Relaxed structures: HgZn5S4Se2

Biaxial strain was applied to HgZn5S4Se2 in the (001) plane. Positive strain is tensile. Indices refer to the conventional cell of the ordered crystal (Cm). The atoms and the rest of the lattice relaxed, so that the only stress is the imposed one.

HgZn5S4Se2 (Cm), relaxed in r2SCAN:
{"group": "Cm", "cell": {"a": 20.515, "b": 3.904, "c": 6.457, "beta": 90.4}, "sites": [["Hg", "2a", 0.3821, 0.5, 0.9876], ["S", "2a", 0.0568, 0.5, 0.6272], ["S", "2a", 0.1114, 0, 0.1286], ["S", "2a", 0.2686, 0.5, 0.1348], ["S", "2a", 0.3892, 0.5, 0.5963], ["Se", "2a", 0.2215, 0, 0.6322], ["Se", "2a", 0.4543, 0, 0.1354], ["Zn", "2a", 0.0631, 0.5, 0.9918], ["Zn", "2a", 0.1082, 0, 0.4956], ["Zn", "2a", 0.2185, 0, 0.0139], ["Zn", "2a", 0.2791, 0.5, 0.4956], ["Zn", "2a", 0.4473, 0, 0.5111]]}

HgZn5S4Se2 (Cm), relaxed in PBE:
{"group": "Cm", "cell": {"a": 20.732, "b": 3.949, "c": 6.523, "beta": 90.31}, "sites": [["Hg", "2a", 0.3827, 0.5, 0.9886], ["S", "2a", 0.0567, 0.5, 0.6269], ["S", "2a", 0.1113, 0, 0.128], ["S", "2a", 0.2688, 0.5, 0.1337], ["S", "2a", 0.389, 0.5, 0.5973], ["Se", "2a", 0.2214, 0, 0.6315], ["Se", "2a", 0.4542, 0, 0.1359], ["Zn", "2a", 0.0631, 0.5, 0.9917], ["Zn", "2a", 0.1081, 0, 0.4956], ["Zn", "2a", 0.2185, 0, 0.0142], ["Zn", "2a", 0.279, 0.5, 0.4948], ["Zn", "2a", 0.4471, 0, 0.5119]]}

HgZn5S4Se2 (Cm), +0.5% biaxial strain in the (001) plane, relaxed in r2SCAN:
{"group": "Cm", "cell": {"a": 20.618, "b": 3.924, "c": 6.436, "beta": 90.41}, "sites": [["Hg", "2a", 0.3821, 0.5, 0.9897], ["S", "2a", 0.0568, 0.5, 0.6262], ["S", "2a", 0.1114, 0, 0.1277], ["S", "2a", 0.2685, 0.5, 0.134], ["S", "2a", 0.3892, 0.5, 0.596], ["Se", "2a", 0.2215, 0, 0.6313], ["Se", "2a", 0.4543, 0, 0.1344], ["Zn", "2a", 0.0631, 0.5, 0.9921], ["Zn", "2a", 0.1082, 0, 0.496], ["Zn", "2a", 0.2184, 0, 0.0143], ["Zn", "2a", 0.2792, 0.5, 0.4964], ["Zn", "2a", 0.4472, 0, 0.5117]]}

HgZn5S4Se2 (Cm), +0.5% biaxial strain in the (001) plane, relaxed in PBE:
{"group": "Cm", "cell": {"a": 20.836, "b": 3.969, "c": 6.503, "beta": 90.31}, "sites": [["Hg", "2a", 0.3827, 0.5, 0.9905], ["S", "2a", 0.0567, 0.5, 0.6261], ["S", "2a", 0.1114, 0, 0.1273], ["S", "2a", 0.2688, 0.5, 0.133], ["S", "2a", 0.3891, 0.5, 0.597], ["Se", "2a", 0.2214, 0, 0.6307], ["Se", "2a", 0.4542, 0, 0.1349], ["Zn", "2a", 0.0631, 0.5, 0.992], ["Zn", "2a", 0.1081, 0, 0.496], ["Zn", "2a", 0.2185, 0, 0.0146], ["Zn", "2a", 0.2791, 0.5, 0.4955], ["Zn", "2a", 0.447, 0, 0.5124]]}

HgZn5S4Se2 (Cm), +1% biaxial strain in the (001) plane, relaxed in r2SCAN:
{"group": "Cm", "cell": {"a": 20.721, "b": 3.943, "c": 6.415, "beta": 90.41}, "sites": [["Hg", "2a", 0.1179, 0, 0.0082], ["S", "2a", 0.1108, 0, 0.4043], ["S", "2a", 0.2315, 0, 0.8667], ["S", "2a", 0.3885, 0.5, 0.8732], ["S", "2a", 0.4432, 0, 0.3746], ["Se", "2a", 0.0456, 0.5, 0.8665], ["Se", "2a", 0.2785, 0.5, 0.3696], ["Zn", "2a", 0.0529, 0.5, 0.4878], ["Zn", "2a", 0.2207, 0, 0.5028], ["Zn", "2a", 0.2816, 0.5, 0.9852], ["Zn", "2a", 0.3918, 0.5, 0.5035], ["Zn", "2a", 0.4368, 0, 0.0075]]}

HgZn5S4Se2 (Cm), +1% biaxial strain in the (001) plane, relaxed in PBE:
{"group": "Cm", "cell": {"a": 20.939, "b": 3.989, "c": 6.484, "beta": 90.32}, "sites": [["Hg", "2a", 0.1173, 0, 0.0078], ["S", "2a", 0.1109, 0, 0.4034], ["S", "2a", 0.2313, 0, 0.8676], ["S", "2a", 0.3886, 0.5, 0.8735], ["S", "2a", 0.4434, 0, 0.3747], ["Se", "2a", 0.0458, 0.5, 0.866], ["Se", "2a", 0.2786, 0.5, 0.3701], ["Zn", "2a", 0.0531, 0.5, 0.4871], ["Zn", "2a", 0.2208, 0, 0.5038], ["Zn", "2a", 0.2815, 0.5, 0.985], ["Zn", "2a", 0.3919, 0.5, 0.5035], ["Zn", "2a", 0.4368, 0, 0.0076]]}

HgZn5S4Se2 (Cm), +1.5% biaxial strain in the (001) plane, relaxed in r2SCAN:
{"group": "Cm", "cell": {"a": 20.824, "b": 3.963, "c": 6.395, "beta": 90.41}, "sites": [["Hg", "2a", 0.118, 0, 0.0064], ["S", "2a", 0.1108, 0, 0.4047], ["S", "2a", 0.2316, 0, 0.8673], ["S", "2a", 0.3885, 0.5, 0.8739], ["S", "2a", 0.4432, 0, 0.3754], ["Se", "2a", 0.0456, 0.5, 0.8675], ["Se", "2a", 0.2784, 0.5, 0.3704], ["Zn", "2a", 0.053, 0.5, 0.4873], ["Zn", "2a", 0.2206, 0, 0.5021], ["Zn", "2a", 0.2817, 0.5, 0.9848], ["Zn", "2a", 0.3918, 0.5, 0.503], ["Zn", "2a", 0.4368, 0, 0.0071]]}

HgZn5S4Se2 (Cm), +1.5% biaxial strain in the (001) plane, relaxed in PBE:
{"group": "Cm", "cell": {"a": 21.043, "b": 4.008, "c": 6.465, "beta": 90.31}, "sites": [["Hg", "2a", 0.1173, 0, 0.0063], ["S", "2a", 0.1109, 0, 0.4039], ["S", "2a", 0.2312, 0, 0.8682], ["S", "2a", 0.3885, 0.5, 0.8741], ["S", "2a", 0.4434, 0, 0.3754], ["Se", "2a", 0.0459, 0.5, 0.8669], ["Se", "2a", 0.2785, 0.5, 0.3708], ["Zn", "2a", 0.0532, 0.5, 0.4868], ["Zn", "2a", 0.2207, 0, 0.5031], ["Zn", "2a", 0.2816, 0.5, 0.9845], ["Zn", "2a", 0.3918, 0.5, 0.503], ["Zn", "2a", 0.4369, 0, 0.007]]}

HgZn5S4Se2 (Cm), +1.5% biaxial strain in the (001) plane, other dimensions held, relaxed in r2SCAN:
{"group": "Cm", "cell": {"a": 20.824, "b": 3.963, "c": 6.457, "beta": 90.4}, "sites": [["Hg", "2a", 0.1177, 0, 0.0085], ["S", "2a", 0.1108, 0, 0.4039], ["S", "2a", 0.2314, 0, 0.8668], ["S", "2a", 0.3885, 0.5, 0.8731], ["S", "2a", 0.4433, 0, 0.3743], ["Se", "2a", 0.0458, 0.5, 0.8663], ["Se", "2a", 0.2785, 0.5, 0.3696], ["Zn", "2a", 0.053, 0.5, 0.4883], ["Zn", "2a", 0.2208, 0, 0.5034], ["Zn", "2a", 0.2816, 0.5, 0.9853], ["Zn", "2a", 0.3918, 0.5, 0.5034], ["Zn", "2a", 0.437, 0, 0.0073]]}

HgZn5S4Se2 (Cm), +1.5% biaxial strain in the (001) plane, other dimensions held, relaxed in PBE:
{"group": "Cm", "cell": {"a": 21.043, "b": 4.008, "c": 6.523, "beta": 90.32}, "sites": [["Hg", "2a", 0.1171, 0, 0.0079], ["S", "2a", 0.111, 0, 0.4029], ["S", "2a", 0.2311, 0, 0.8677], ["S", "2a", 0.3885, 0.5, 0.8734], ["S", "2a", 0.4434, 0, 0.3744], ["Se", "2a", 0.0459, 0.5, 0.8658], ["Se", "2a", 0.2785, 0.5, 0.3701], ["Zn", "2a", 0.0532, 0.5, 0.4876], ["Zn", "2a", 0.2209, 0, 0.5043], ["Zn", "2a", 0.2815, 0.5, 0.985], ["Zn", "2a", 0.3918, 0.5, 0.5034], ["Zn", "2a", 0.4369, 0, 0.0074]]}
